Computed properties of MgZn3S2Te2 (Pm)

The starting structure is that of ZnS (P6_3mc), with 1/2 of the S replaced by Te and 1/4 of the Zn replaced by Mg in one ordered arrangement.

Method
The geometry is from PBEsol (VASP, 450 eV cutoff) under symmetry constraints. Single-point runs followed with G0W0@r2SCAN (VASP). Values from the machine-learned potential SevenNet-0 follow a separate relaxation.

Computing times, on virtual CPUs of a shared Intel Xeon server
Method | k-points | One run
PBEsol (VASP) | 4×7×4 | not given
r2SCAN (GPAW) | 4×7×4 | 8.1 min on 8 CPUs
TASK (GPAW) | 4×7×4 | 7.8 min on 4 CPUs
RS-DDH (VASP) | 2×4×2 | not given
HSE06 (VASP) | 3×4×3 | not given
G0W0@r2SCAN (VASP) | 2×4×2 | not given
evGW0@r2SCAN (VASP) | 2×3×2 | not given
SevenNet-0 | n/a | under 1 s on 1 CPU
One run is the wall time to compute the 8-atom cell from scratch, at fixed geometry with those k-points, plus any analysis of its bands, orbitals and charges, which differs between methods. One run of RS-DDH (VASP) leaves out the run for its permittivity. Semilocal runs correct the energies, forces and stresses of HSE06 (VASP) for a coarse k-mesh, and a single run's time leaves them out.

The G0W0@r2SCAN gap is rough, as its basis and k-mesh aren't fully converged. Spin-orbit coupling is left out of the properties listed below, though the crystal holds Te. The formation energy's elemental references include the S8 molecule.

Properties
Property | Method and value
Band gap (eV) | PBEsol gives 0.64, G0W0@r2SCAN gives 2.03
Formation energy (eV/atom) | PBEsol gives −0.637, SevenNet-0 gives −0.693
Volume per atom (Å³) | PBEsol gives 24.23, SevenNet-0 gives 25.45
Bulk modulus (GPa) | PBEsol gives 55, SevenNet-0 gives 48

In PBEsol the gap is direct; the valence edge is mainly Te p; the conduction edge is mainly Zn s and S s. The self-consistent evGW0@r2SCAN in the program VASP gives a band gap of 2.19 eV.

Stability
At 0 K, PBEsol finds no imaginary vibration at the zone centre.

Structure
data_MgZn3S2Te2
_symmetry_space_group_name_H-M 'Pm'
_symmetry_Int_Tables_number 6
_cell_length_a 6.614
_cell_length_b 4.057
_cell_length_c 7.223
_cell_angle_alpha 90
_cell_angle_beta 90.47
_cell_angle_gamma 90
loop_
_atom_site_label
_atom_site_fract_x
_atom_site_fract_y
_atom_site_fract_z
Mg1 0.4665 0 0.3681
S1 0.3788 0 0.6916
S2 0.8816 0.5 0.821
Zn1 0.9772 0.5 0.135
Zn2 0.0206 0 0.6909
Zn3 0.5252 0.5 0.8107
Te1 0.3688 0.5 0.1383
Te2 0.8814 0 0.3445